Relaxed structures: VPt3Se5Te3

In VPt3Se5Te3, every Pt atom was replaced by Zr, Mo, Sn or W. Each began in the structure of VPt3Se5Te3, and the atoms and the lattice relaxed within its symmetry.

VPt3Se5Te3 (P3m1), spin-polarized, relaxed in r2SCAN+rVV10:
{"group": "P3m1", "cell": {"a": 3.819, "c": 21.286}, "sites": [["Pt", "1a", 0, 0, 0.2333], ["Pt", "1a", 0, 0, 0.7656], ["Pt", "1a", 0, 0, 0.999], ["Se", "1b", "1/3", "2/3", 0.0577], ["Se", "1b", "1/3", "2/3", 0.5674], ["Se", "1b", "1/3", "2/3", 0.8263], ["Se", "1c", "2/3", "1/3", 0.1723], ["Se", "1c", "2/3", "1/3", 0.9403], ["Te", "1b", "1/3", "2/3", 0.3004], ["Te", "1c", "2/3", "1/3", 0.4304], ["Te", "1c", "2/3", "1/3", 0.6982], ["V", "1a", 0, 0, 0.5091]]}

VZr3Se5Te3 (P3m1), spin-polarized, unstable to distortion according to a learned potential, relaxed in r2SCAN+rVV10:
{"group": "P3m1", "cell": {"a": 3.798, "c": 25.421}, "sites": [["Se", "1b", "1/3", "2/3", 0.0598], ["Se", "1b", "1/3", "2/3", 0.5609], ["Se", "1b", "1/3", "2/3", 0.8171], ["Se", "1c", "2/3", "1/3", 0.1793], ["Se", "1c", "2/3", "1/3", 0.9367], ["Te", "1b", "1/3", "2/3", 0.3136], ["Te", "1c", "2/3", "1/3", 0.4433], ["Te", "1c", "2/3", "1/3", 0.6829], ["V", "1a", 0, 0, 0.5118], ["Zr", "1a", 0, 0, 0.2389], ["Zr", "1a", 0, 0, 0.7575], ["Zr", "1a", 0, 0, 0.9982]]}

VMo3Se5Te3 (P3m1), spin-polarized, unstable to distortion according to a learned potential, relaxed in rVV10:
{"group": "P3m1", "cell": {"a": 3.461, "c": 26.705}, "sites": [["Mo", "1a", 0, 0, 0.2314], ["Mo", "1a", 0, 0, 0.7635], ["Mo", "1a", 0, 0, 0.9975], ["Se", "1b", "1/3", "2/3", 0.0597], ["Se", "1b", "1/3", "2/3", 0.5681], ["Se", "1b", "1/3", "2/3", 0.8245], ["Se", "1c", "2/3", "1/3", 0.1704], ["Se", "1c", "2/3", "1/3", 0.9353], ["Te", "1b", "1/3", "2/3", 0.3046], ["Te", "1c", "2/3", "1/3", 0.4425], ["Te", "1c", "2/3", "1/3", 0.6904], ["V", "1a", 0, 0, 0.5122]]}

VMo3Se5Te3 (P3m1), spin-polarized, unstable to distortion according to a learned potential, relaxed in r2SCAN+rVV10:
{"group": "P3m1", "cell": {"a": 3.421, "c": 26.603}, "sites": [["Mo", "1a", 0, 0, 0.2308], ["Mo", "1a", 0, 0, 0.764], ["Mo", "1a", 0, 0, 0.9974], ["Se", "1b", "1/3", "2/3", 0.0584], ["Se", "1b", "1/3", "2/3", 0.5679], ["Se", "1b", "1/3", "2/3", 0.8239], ["Se", "1c", "2/3", "1/3", 0.1709], ["Se", "1c", "2/3", "1/3", 0.9364], ["Te", "1b", "1/3", "2/3", 0.3027], ["Te", "1c", "2/3", "1/3", 0.4427], ["Te", "1c", "2/3", "1/3", 0.6922], ["V", "1a", 0, 0, 0.5128]]}

VSn3Se5Te3 (P3m1), spin-polarized, unstable to distortion according to a learned potential, relaxed in r2SCAN+rVV10:
{"group": "P3m1", "cell": {"a": 3.843, "c": 25.591}, "sites": [["Se", "1b", "1/3", "2/3", 0.0596], ["Se", "1b", "1/3", "2/3", 0.5599], ["Se", "1b", "1/3", "2/3", 0.8178], ["Se", "1c", "2/3", "1/3", 0.1783], ["Se", "1c", "2/3", "1/3", 0.9366], ["Sn", "1a", 0, 0, 0.2399], ["Sn", "1a", 0, 0, 0.7562], ["Sn", "1a", 0, 0, 0.9981], ["Te", "1b", "1/3", "2/3", 0.313], ["Te", "1c", "2/3", "1/3", 0.4448], ["Te", "1c", "2/3", "1/3", 0.6832], ["V", "1a", 0, 0, 0.5124]]}

VW3Se5Te3 (P3m1), spin-polarized, unstable to distortion according to a learned potential, relaxed in r2SCAN+rVV10:
{"group": "P3m1", "cell": {"a": 3.424, "c": 26.698}, "sites": [["Se", "1b", "1/3", "2/3", 0.0579], ["Se", "1b", "1/3", "2/3", 0.5677], ["Se", "1b", "1/3", "2/3", 0.8221], ["Se", "1c", "2/3", "1/3", 0.1728], ["Se", "1c", "2/3", "1/3", 0.9367], ["Te", "1b", "1/3", "2/3", 0.3038], ["Te", "1c", "2/3", "1/3", 0.443], ["Te", "1c", "2/3", "1/3", 0.6912], ["V", "1a", 0, 0, 0.5128], ["W", "1a", 0, 0, 0.2325], ["W", "1a", 0, 0, 0.7624], ["W", "1a", 0, 0, 0.9973]]}

VZr3Se5Te3 (P3m1), held on the lattice of VPt3Se5Te3, spin-polarized, relaxed in rVV10:
{"group": "P3m1", "cell": {"a": 3.891, "c": 21.621}, "sites": [["Se", "1b", "1/3", "2/3", 0.0672], ["Se", "1b", "1/3", "2/3", 0.5617], ["Se", "1b", "1/3", "2/3", 0.822], ["Se", "1c", "2/3", "1/3", 0.1755], ["Se", "1c", "2/3", "1/3", 0.9307], ["Te", "1b", "1/3", "2/3", 0.3247], ["Te", "1c", "2/3", "1/3", 0.4383], ["Te", "1c", "2/3", "1/3", 0.6731], ["V", "1a", 0, 0, 0.5108], ["Zr", "1a", 0, 0, 0.2407], ["Zr", "1a", 0, 0, 0.7566], ["Zr", "1a", 0, 0, 0.9988]]}

VZr3Se5Te3 (P3m1), held on the lattice of VPt3Se5Te3, spin-polarized, relaxed in r2SCAN+rVV10:
{"group": "P3m1", "cell": {"a": 3.819, "c": 21.285}, "sites": [["Se", "1b", "1/3", "2/3", 0.0676], ["Se", "1b", "1/3", "2/3", 0.5616], ["Se", "1b", "1/3", "2/3", 0.8219], ["Se", "1c", "2/3", "1/3", 0.1759], ["Se", "1c", "2/3", "1/3", 0.9304], ["Te", "1b", "1/3", "2/3", 0.326], ["Te", "1c", "2/3", "1/3", 0.4378], ["Te", "1c", "2/3", "1/3", 0.6721], ["V", "1a", 0, 0, 0.5105], ["Zr", "1a", 0, 0, 0.2416], ["Zr", "1a", 0, 0, 0.7558], ["Zr", "1a", 0, 0, 0.9989]]}
